Relaxed structures: SnZrCl6

In SnZrCl6, one Sn atom in 4 was replaced by Cu or Ge. All runs used one cell of 32 atoms, in which the atoms and the lattice relaxed.

Ge substituting for Sn in SnZrCl6 (R-3), 1 in 4, relaxed in HSE06 (doubtful: the cells may differ in a second way, such as a distortion that only some of them made, so their differences needn't come from the stated change):
{"group": "R3", "cell": {"a": 13.531, "c": 18.515}, "sites": [["Cl", "9b", 0.0034, 0.8519, 0.0885], ["Cl", "9b", 0.0061, 0.1628, 0.2528], ["Cl", "9b", 0.0091, 0.8518, 0.4065], ["Cl", "9b", 0.0122, 0.6985, 0.2562], ["Cl", "9b", 0.0255, 0.3571, 0.0758], ["Cl", "9b", 0.15, 0.4656, 0.2565], ["Cl", "9b", 0.1508, 0.001, 0.935], ["Cl", "9b", 0.1569, 0.7008, 0.4105], ["Ge", "3a", 0, 0, 0.4724], ["Sn", "9b", 0.1729, 0.8205, 0.8382], ["Zr", "3a", 0, 0, 0.0034], ["Zr", "9b", 0.0075, 0.4894, 0.9991]]}

Ge substituting for Sn in SnZrCl6 (R-3), 1 in 4, relaxed in PBEsol:
{"group": "R3", "cell": {"a": 12.961, "c": 17.924}, "sites": [["Cl", "9b", 0.0019, 0.6557, 0.9274], ["Cl", "9b", 0.0093, 0.849, 0.0833], ["Cl", "9b", 0.0094, 0.1666, 0.254], ["Cl", "9b", 0.0102, 0.8422, 0.413], ["Cl", "9b", 0.0169, 0.3465, 0.0776], ["Cl", "9b", 0.1556, 0.48, 0.2527], ["Cl", "9b", 0.1613, 0.0113, 0.9261], ["Cl", "9b", 0.1771, 0.6948, 0.4155], ["Ge", "3a", 0, 0, 0.4835], ["Sn", "9b", 0.1652, 0.3345, 0.8342], ["Zr", "3a", 0, 0, 0.0028], ["Zr", "9b", 0.1582, 0.3336, 0.3315]]}

Ge substituting for Sn in SnZrCl6 (R-3), 1 in 4, relaxed in r2SCAN (doubtful: the cells may differ in a second way, such as a distortion that only some of them made, so their differences needn't come from the stated change):
{"group": "R3", "cell": {"a": 13.11, "c": 18.303}, "sites": [["Cl", "9b", 0.005, 0.1634, 0.2535], ["Cl", "9b", 0.0063, 0.652, 0.9255], ["Cl", "9b", 0.0071, 0.8483, 0.0874], ["Cl", "9b", 0.0094, 0.8454, 0.4098], ["Cl", "9b", 0.0228, 0.3484, 0.0773], ["Cl", "9b", 0.1465, 0.4752, 0.2546], ["Cl", "9b", 0.1604, 0.0118, 0.9318], ["Cl", "9b", 0.177, 0.7002, 0.4134], ["Ge", "3a", 0, 0, 0.4765], ["Sn", "9b", 0.1697, 0.3409, 0.8363], ["Zr", "3a", 0, 0, 0.0042], ["Zr", "9b", 0.1529, 0.3335, 0.3318]]}
